Relaxed structures: Pb8S5Se3

The S and Se atoms of Pb8S5Se3 were arranged in different patterns on the sites that they share. All patterns used one cell of 16 atoms with 8 of these sites, and the atoms and the lattice relaxed.

Pb8S5Se3 (Cm), Cm order with 42% unlike pairs, relaxed in r2SCAN (VASP):
{"group": "Cm", "cell": {"a": 18.658, "b": 4.279, "c": 14.198, "beta": 128.54}, "sites": [["Pb", "2a", 0.002, 0, 0.0073], ["Pb", "2a", 0.1193, 0, 0.3685], ["Pb", "2a", 0.1281, 0.5, 0.8755], ["Pb", "2a", 0.2477, 0.5, 0.2409], ["Pb", "2a", 0.2497, 0, 0.7563], ["Pb", "2a", 0.3749, 0, 0.1263], ["Pb", "2a", 0.3785, 0.5, 0.626], ["Pb", "2a", 0.4998, 0, 0.4996], ["S", "2a", 0.0616, 0.5, 0.1885], ["S", "2a", 0.063, 0, 0.6864], ["S", "2a", 0.1868, 0, 0.0569], ["S", "2a", 0.3166, 0.5, 0.9437], ["S", "2a", 0.4347, 0.5, 0.3119], ["Se", "2a", 0.1892, 0.5, 0.5651], ["Se", "2a", 0.3084, 0, 0.4312], ["Se", "2a", 0.4398, 0, 0.816]]}

Pb8S5Se3 (Cm), Cm order with 42% unlike pairs, relaxed in PBEsol (VASP):
{"group": "Cm", "cell": {"a": 18.43, "b": 4.227, "c": 14.022, "beta": 128.54}, "sites": [["Pb", "2a", 0.0027, 0, 0.0077], ["Pb", "2a", 0.1189, 0, 0.3688], ["Pb", "2a", 0.1282, 0.5, 0.8747], ["Pb", "2a", 0.2467, 0.5, 0.24], ["Pb", "2a", 0.2503, 0, 0.7572], ["Pb", "2a", 0.3751, 0, 0.1267], ["Pb", "2a", 0.3786, 0.5, 0.6257], ["Pb", "2a", 0.4996, 0, 0.4994], ["S", "2a", 0.0618, 0.5, 0.1887], ["S", "2a", 0.063, 0, 0.6863], ["S", "2a", 0.1864, 0, 0.0565], ["S", "2a", 0.3168, 0.5, 0.9439], ["S", "2a", 0.4346, 0.5, 0.3121], ["Se", "2a", 0.1896, 0.5, 0.5653], ["Se", "2a", 0.3081, 0, 0.431], ["Se", "2a", 0.4397, 0, 0.816]]}

Pb8S5Se3 (Cm), Cm order with 50% unlike pairs, relaxed in r2SCAN (VASP):
{"group": "Cm", "cell": {"a": 18.656, "b": 4.279, "c": 14.194, "beta": 128.55}, "sites": [["Pb", "2a", 0.1146, 0, 0.3584], ["Pb", "2a", 0.1184, 0.5, 0.8671], ["Pb", "2a", 0.2435, 0.5, 0.2374], ["Pb", "2a", 0.2455, 0, 0.7437], ["Pb", "2a", 0.3724, 0, 0.1265], ["Pb", "2a", 0.3763, 0.5, 0.6265], ["Pb", "2a", 0.4958, 0, 0.4953], ["Pb", "2a", 0.4986, 0.5, 0.9947], ["S", "2a", 0.0569, 0.5, 0.1765], ["S", "2a", 0.0604, 0, 0.6826], ["S", "2a", 0.1839, 0, 0.0532], ["S", "2a", 0.4324, 0.5, 0.3099], ["S", "2a", 0.4338, 0, 0.8079], ["Se", "2a", 0.1834, 0.5, 0.5526], ["Se", "2a", 0.3062, 0, 0.4296], ["Se", "2a", 0.3103, 0.5, 0.9355]]}

Pb8S5Se3 (Cm), Cm order with 50% unlike pairs, relaxed in PBEsol (VASP):
{"group": "Cm", "cell": {"a": 18.432, "b": 4.228, "c": 14.023, "beta": 128.55}, "sites": [["Pb", "2a", 0.1139, 0, 0.3578], ["Pb", "2a", 0.1185, 0.5, 0.8671], ["Pb", "2a", 0.2432, 0.5, 0.237], ["Pb", "2a", 0.2461, 0, 0.7438], ["Pb", "2a", 0.3731, 0, 0.1273], ["Pb", "2a", 0.3767, 0.5, 0.6266], ["Pb", "2a", 0.4961, 0, 0.4958], ["Pb", "2a", 0.4988, 0.5, 0.9944], ["S", "2a", 0.0565, 0.5, 0.1761], ["S", "2a", 0.0605, 0, 0.6826], ["S", "2a", 0.1838, 0, 0.053], ["S", "2a", 0.4323, 0.5, 0.3103], ["S", "2a", 0.4335, 0, 0.808], ["Se", "2a", 0.1834, 0.5, 0.5522], ["Se", "2a", 0.3059, 0, 0.4296], ["Se", "2a", 0.3102, 0.5, 0.9357]]}

Pb8S5Se3 (C2/m), C2/m order with 46% unlike pairs, relaxed in PBEsol (VASP):
{"group": "C2/m", "cell": {"a": 18.426, "b": 4.227, "c": 14.018, "beta": 128.51}, "sites": [["Pb", "4i", 0.059, 0, 0.184], ["Pb", "4i", 0.062, 0.5, 0.6925], ["Pb", "4i", 0.1855, 0.5, 0.058], ["Pb", "4i", 0.1878, 0, 0.5561], ["S", "2b", 0, 0.5, 0], ["S", "4i", 0.123, 0.5, 0.37], ["S", "4i", 0.1273, 0, 0.8768], ["Se", "2c", 0, 0, 0.5], ["Se", "4i", 0.2499, 0, 0.2516]]}

Pb8S5Se3 (C2/m), C2/m order with 38% unlike pairs, relaxed in r2SCAN (VASP):
{"group": "C2/m", "cell": {"a": 18.664, "b": 4.277, "c": 14.197, "beta": 128.54}, "sites": [["Pb", "4i", 0.0603, 0.5, 0.1817], ["Pb", "4i", 0.0682, 0, 0.6959], ["Pb", "4i", 0.1871, 0, 0.0614], ["Pb", "4i", 0.1906, 0.5, 0.5701], ["S", "2a", 0, 0, 0], ["S", "4i", 0.1275, 0.5, 0.8783], ["S", "4i", 0.2454, 0.5, 0.2448], ["Se", "2d", 0, 0.5, 0.5], ["Se", "4i", 0.1227, 0, 0.3747]]}

Pb8S5Se3 (C2/m), C2/m order with 38% unlike pairs, relaxed in PBEsol (VASP):
{"group": "C2/m", "cell": {"a": 18.437, "b": 4.226, "c": 14.024, "beta": 128.53}, "sites": [["Pb", "4i", 0.0595, 0.5, 0.1817], ["Pb", "4i", 0.0691, 0, 0.6962], ["Pb", "4i", 0.1868, 0, 0.0614], ["Pb", "4i", 0.191, 0.5, 0.5707], ["S", "2a", 0, 0, 0], ["S", "4i", 0.1273, 0.5, 0.8783], ["S", "4i", 0.2453, 0.5, 0.2445], ["Se", "2d", 0, 0.5, 0.5], ["Se", "4i", 0.1226, 0, 0.375]]}
